Relaxed structures: Cd2HgZnSe4

Biaxial strain was applied to Cd2HgZnSe4 in the (001) plane. Positive strain is tensile. Indices refer to the conventional cell of the ordered crystal (Cm). The atoms and the rest of the lattice relaxed, so that the only stress is the imposed one.

Cd2HgZnSe4 (Cm), relaxed in LDA (CP2K):
{"group": "Cm", "cell": {"a": 13.922, "b": 4.187, "c": 7.278, "beta": 99.85}, "sites": [["Cd", "2a", 0.2507, 0.5, 0.2471], ["Cd", "2a", 0.4955, 0.5, 0.9936], ["Hg", "2a", 0.0011, 0.5, 0.5076], ["Se", "2a", 0.0603, 0.5, 0.1857], ["Se", "2a", 0.0754, 0, 0.6955], ["Se", "2a", 0.3053, 0.5, 0.9174], ["Se", "2a", 0.31, 0, 0.4529], ["Zn", "2a", 0.2518, 0, 0.7502]]}

Cd2HgZnSe4 (Cm), -1.6% biaxial strain in the (001) plane, relaxed in HSE06 (our DFT code):
{"group": "Cm", "cell": {"a": 13.944, "b": 4.196, "c": 7.516, "beta": 98.74}, "sites": [["Cd", "2a", 0.2513, 0.5, 0.2479], ["Cd", "2a", 0.4965, 0.5, 0.9934], ["Hg", "2a", 0.002, 0.5, 0.5052], ["Se", "2a", 0.0598, 0.5, 0.1863], ["Se", "2a", 0.0736, 0, 0.6946], ["Se", "2a", 0.3051, 0.5, 0.9201], ["Se", "2a", 0.3098, 0, 0.4527], ["Zn", "2a", 0.2519, 0, 0.7498]]}

Cd2HgZnSe4 (Cm), -1.6% biaxial strain in the (001) plane, relaxed in PBEsol (our DFT code):
{"group": "Cm", "cell": {"a": 13.806, "b": 4.153, "c": 7.448, "beta": 98.68}, "sites": [["Cd", "2a", 0.2514, 0.5, 0.2469], ["Cd", "2a", 0.4962, 0.5, 0.9933], ["Hg", "2a", 0.0017, 0.5, 0.5058], ["Se", "2a", 0.0598, 0.5, 0.1862], ["Se", "2a", 0.0745, 0, 0.6959], ["Se", "2a", 0.3048, 0.5, 0.9189], ["Se", "2a", 0.3092, 0, 0.453], ["Zn", "2a", 0.2523, 0, 0.7499]]}

Cd2HgZnSe4 (Cm), -1.6% biaxial strain in the (001) plane, relaxed in r2SCAN (our DFT code):
{"group": "Cm", "cell": {"a": 13.92, "b": 4.182, "c": 7.506, "beta": 98.62}, "sites": [["Cd", "2a", 0.2514, 0.5, 0.2469], ["Cd", "2a", 0.496, 0.5, 0.9931], ["Hg", "2a", 0.0018, 0.5, 0.506], ["Se", "2a", 0.0598, 0.5, 0.1861], ["Se", "2a", 0.0749, 0, 0.6962], ["Se", "2a", 0.3048, 0.5, 0.9184], ["Se", "2a", 0.3092, 0, 0.4536], ["Zn", "2a", 0.2521, 0, 0.7497]]}

Cd2HgZnSe4 (Cm), -1.6% biaxial strain in the (001) plane, relaxed in LDA (CP2K):
{"group": "Cm", "cell": {"a": 13.699, "b": 4.119, "c": 7.397, "beta": 98.65}, "sites": [["Cd", "2a", 0.2517, 0.5, 0.2462], ["Cd", "2a", 0.4964, 0.5, 0.9933], ["Hg", "2a", 0.0014, 0.5, 0.5064], ["Se", "2a", 0.0598, 0.5, 0.187], ["Se", "2a", 0.0747, 0, 0.6958], ["Se", "2a", 0.3048, 0.5, 0.918], ["Se", "2a", 0.3089, 0, 0.4533], ["Zn", "2a", 0.2524, 0, 0.7501]]}

Cd2HgZnSe4 (Cm), -0.8% biaxial strain in the (001) plane, relaxed in HSE06 (our DFT code):
{"group": "Cm", "cell": {"a": 14.057, "b": 4.23, "c": 7.46, "beta": 99.3}, "sites": [["Cd", "2a", 0.2508, 0.5, 0.2483], ["Cd", "2a", 0.496, 0.5, 0.9938], ["Hg", "2a", 0.0019, 0.5, 0.5058], ["Se", "2a", 0.0601, 0.5, 0.1857], ["Se", "2a", 0.0739, 0, 0.6945], ["Se", "2a", 0.3053, 0.5, 0.9198], ["Se", "2a", 0.3104, 0, 0.4525], ["Zn", "2a", 0.2516, 0, 0.7497]]}

Cd2HgZnSe4 (Cm), -0.8% biaxial strain in the (001) plane, relaxed in PBEsol (our DFT code):
{"group": "Cm", "cell": {"a": 13.918, "b": 4.187, "c": 7.389, "beta": 99.26}, "sites": [["Cd", "2a", 0.2509, 0.5, 0.2473], ["Cd", "2a", 0.4958, 0.5, 0.9935], ["Hg", "2a", 0.0016, 0.5, 0.5065], ["Se", "2a", 0.0601, 0.5, 0.1855], ["Se", "2a", 0.0749, 0, 0.6958], ["Se", "2a", 0.3051, 0.5, 0.9186], ["Se", "2a", 0.3097, 0, 0.4528], ["Zn", "2a", 0.252, 0, 0.75]]}

Cd2HgZnSe4 (Cm), -0.8% biaxial strain in the (001) plane, relaxed in r2SCAN (our DFT code):
{"group": "Cm", "cell": {"a": 14.033, "b": 4.216, "c": 7.447, "beta": 99.21}, "sites": [["Cd", "2a", 0.2509, 0.5, 0.2474], ["Cd", "2a", 0.4956, 0.5, 0.9933], ["Hg", "2a", 0.0016, 0.5, 0.5067], ["Se", "2a", 0.0601, 0.5, 0.1854], ["Se", "2a", 0.0753, 0, 0.6961], ["Se", "2a", 0.305, 0.5, 0.9181], ["Se", "2a", 0.3097, 0, 0.4533], ["Zn", "2a", 0.2519, 0, 0.7497]]}

Cd2HgZnSe4 (Cm), -0.8% biaxial strain in the (001) plane, relaxed in LDA (CP2K):
{"group": "Cm", "cell": {"a": 13.81, "b": 4.153, "c": 7.338, "beta": 99.23}, "sites": [["Cd", "2a", 0.2512, 0.5, 0.2467], ["Cd", "2a", 0.4959, 0.5, 0.9934], ["Hg", "2a", 0.0012, 0.5, 0.5069], ["Se", "2a", 0.06, 0.5, 0.1863], ["Se", "2a", 0.075, 0, 0.6956], ["Se", "2a", 0.305, 0.5, 0.9177], ["Se", "2a", 0.3095, 0, 0.4531], ["Zn", "2a", 0.2521, 0, 0.7502]]}

Cd2HgZnSe4 (Cm), +0.8% biaxial strain in the (001) plane, relaxed in HSE06 (our DFT code):
{"group": "Cm", "cell": {"a": 14.283, "b": 4.298, "c": 7.35, "beta": 100.47}, "sites": [["Cd", "2a", 0.0048, 0, 0.0056], ["Cd", "2a", 0.25, 0, 0.751], ["Hg", "2a", 0.4983, 0, 0.493], ["Se", "2a", 0.1888, 0.5, 0.5481], ["Se", "2a", 0.1942, 0, 0.0808], ["Se", "2a", 0.4256, 0.5, 0.3056], ["Se", "2a", 0.4394, 0, 0.8154], ["Zn", "2a", 0.2489, 0.5, 0.2504]]}

Cd2HgZnSe4 (Cm), +0.8% biaxial strain in the (001) plane, relaxed in PBEsol (our DFT code):
{"group": "Cm", "cell": {"a": 14.143, "b": 4.254, "c": 7.274, "beta": 100.5}, "sites": [["Cd", "2a", 0.005, 0, 0.006], ["Cd", "2a", 0.25, 0, 0.752], ["Hg", "2a", 0.4987, 0, 0.4922], ["Se", "2a", 0.1893, 0.5, 0.5478], ["Se", "2a", 0.1944, 0, 0.082], ["Se", "2a", 0.4245, 0.5, 0.3043], ["Se", "2a", 0.4394, 0, 0.8157], ["Zn", "2a", 0.2485, 0.5, 0.2501]]}

Cd2HgZnSe4 (Cm), +0.8% biaxial strain in the (001) plane, relaxed in r2SCAN (our DFT code):
{"group": "Cm", "cell": {"a": 14.259, "b": 4.284, "c": 7.331, "beta": 100.46}, "sites": [["Cd", "2a", 0.2499, 0.5, 0.2481], ["Cd", "2a", 0.4948, 0.5, 0.9937], ["Hg", "2a", 0.0014, 0.5, 0.508], ["Se", "2a", 0.0605, 0.5, 0.1842], ["Se", "2a", 0.076, 0, 0.696], ["Se", "2a", 0.3055, 0.5, 0.9177], ["Se", "2a", 0.3106, 0, 0.4528], ["Zn", "2a", 0.2514, 0, 0.7496]]}

Cd2HgZnSe4 (Cm), +0.8% biaxial strain in the (001) plane, relaxed in LDA (CP2K):
{"group": "Cm", "cell": {"a": 14.033, "b": 4.22, "c": 7.222, "beta": 100.47}, "sites": [["Cd", "2a", 0.2502, 0.5, 0.2474], ["Cd", "2a", 0.4951, 0.5, 0.9938], ["Hg", "2a", 0.0009, 0.5, 0.5083], ["Se", "2a", 0.0605, 0.5, 0.1851], ["Se", "2a", 0.0756, 0, 0.6954], ["Se", "2a", 0.3055, 0.5, 0.9171], ["Se", "2a", 0.3105, 0, 0.4526], ["Zn", "2a", 0.2515, 0, 0.7502]]}

Cd2HgZnSe4 (Cm), +1.6% biaxial strain in the (001) plane, relaxed in HSE06 (our DFT code):
{"group": "Cm", "cell": {"a": 14.397, "b": 4.332, "c": 7.296, "beta": 101.08}, "sites": [["Cd", "2a", 0.2496, 0.5, 0.2492], ["Cd", "2a", 0.4948, 0.5, 0.9947], ["Hg", "2a", 0.0017, 0.5, 0.5077], ["Se", "2a", 0.0608, 0.5, 0.184], ["Se", "2a", 0.0746, 0, 0.6944], ["Se", "2a", 0.3059, 0.5, 0.9189], ["Se", "2a", 0.3116, 0, 0.4517], ["Zn", "2a", 0.2509, 0, 0.7494]]}

Cd2HgZnSe4 (Cm), +1.6% biaxial strain in the (001) plane, relaxed in PBEsol (our DFT code):
{"group": "Cm", "cell": {"a": 14.255, "b": 4.288, "c": 7.217, "beta": 101.15}, "sites": [["Cd", "2a", 0.2496, 0.5, 0.2483], ["Cd", "2a", 0.4946, 0.5, 0.9942], ["Hg", "2a", 0.0012, 0.5, 0.5085], ["Se", "2a", 0.0608, 0.5, 0.1838], ["Se", "2a", 0.0757, 0, 0.6957], ["Se", "2a", 0.3058, 0.5, 0.9177], ["Se", "2a", 0.3111, 0, 0.452], ["Zn", "2a", 0.2512, 0, 0.7498]]}

Cd2HgZnSe4 (Cm), +1.6% biaxial strain in the (001) plane, relaxed in r2SCAN (our DFT code):
{"group": "Cm", "cell": {"a": 14.372, "b": 4.318, "c": 7.274, "beta": 101.12}, "sites": [["Cd", "2a", 0.2495, 0.5, 0.2483], ["Cd", "2a", 0.4944, 0.5, 0.9939], ["Hg", "2a", 0.0013, 0.5, 0.5087], ["Se", "2a", 0.0607, 0.5, 0.1836], ["Se", "2a", 0.0763, 0, 0.696], ["Se", "2a", 0.3057, 0.5, 0.9174], ["Se", "2a", 0.311, 0, 0.4525], ["Zn", "2a", 0.2512, 0, 0.7495]]}

Cd2HgZnSe4 (Cm), +1.6% biaxial strain in the (001) plane, relaxed in LDA (CP2K):
{"group": "Cm", "cell": {"a": 14.145, "b": 4.253, "c": 7.164, "beta": 101.09}, "sites": [["Cd", "2a", 0.2498, 0.5, 0.2478], ["Cd", "2a", 0.4947, 0.5, 0.994], ["Hg", "2a", 0.0008, 0.5, 0.5089], ["Se", "2a", 0.0608, 0.5, 0.1845], ["Se", "2a", 0.0759, 0, 0.6952], ["Se", "2a", 0.3057, 0.5, 0.9168], ["Se", "2a", 0.311, 0, 0.4524], ["Zn", "2a", 0.2513, 0, 0.7503]]}

Cd2HgZnSe4 (Cm), +1.6% biaxial strain in the (001) plane, other dimensions held, relaxed in HSE06 (our DFT code):
{"group": "Cm", "cell": {"a": 14.397, "b": 4.332, "c": 7.408, "beta": 100.03}, "sites": [["Cd", "2a", 0.0048, 0, 0.005], ["Cd", "2a", 0.2501, 0, 0.7504], ["Hg", "2a", 0.498, 0, 0.4929], ["Se", "2a", 0.1886, 0.5, 0.5484], ["Se", "2a", 0.1941, 0, 0.0806], ["Se", "2a", 0.4259, 0.5, 0.3061], ["Se", "2a", 0.4394, 0, 0.8158], ["Zn", "2a", 0.2492, 0.5, 0.2507]]}

Cd2HgZnSe4 (Cm), +1.6% biaxial strain in the (001) plane, other dimensions held, relaxed in PBEsol (our DFT code):
{"group": "Cm", "cell": {"a": 14.255, "b": 4.288, "c": 7.335, "beta": 100.02}, "sites": [["Cd", "2a", 0.2498, 0.5, 0.2489], ["Cd", "2a", 0.495, 0.5, 0.9945], ["Hg", "2a", 0.0016, 0.5, 0.5077], ["Se", "2a", 0.0606, 0.5, 0.1838], ["Se", "2a", 0.0752, 0, 0.695], ["Se", "2a", 0.3057, 0.5, 0.9183], ["Se", "2a", 0.3109, 0, 0.452], ["Zn", "2a", 0.2512, 0, 0.7497]]}

Cd2HgZnSe4 (Cm), +1.6% biaxial strain in the (001) plane, other dimensions held, relaxed in r2SCAN (our DFT code):
{"group": "Cm", "cell": {"a": 14.372, "b": 4.318, "c": 7.392, "beta": 99.98}, "sites": [["Cd", "2a", 0.0052, 0, 0.0057], ["Cd", "2a", 0.2503, 0, 0.7511], ["Hg", "2a", 0.4983, 0, 0.4919], ["Se", "2a", 0.1892, 0.5, 0.5475], ["Se", "2a", 0.1944, 0, 0.0822], ["Se", "2a", 0.4243, 0.5, 0.3045], ["Se", "2a", 0.4395, 0, 0.8163], ["Zn", "2a", 0.2489, 0.5, 0.2507]]}

Cd2HgZnSe4 (Cm), +1.6% biaxial strain in the (001) plane, other dimensions held, relaxed in LDA (CP2K):
{"group": "Cm", "cell": {"a": 14.144, "b": 4.253, "c": 7.282, "beta": 100.01}, "sites": [["Cd", "2a", 0.2501, 0.5, 0.2484], ["Cd", "2a", 0.4951, 0.5, 0.9941], ["Hg", "2a", 0.0012, 0.5, 0.5081], ["Se", "2a", 0.0606, 0.5, 0.1845], ["Se", "2a", 0.0754, 0, 0.6946], ["Se", "2a", 0.3056, 0.5, 0.9174], ["Se", "2a", 0.3108, 0, 0.4526], ["Zn", "2a", 0.2512, 0, 0.7502]]}
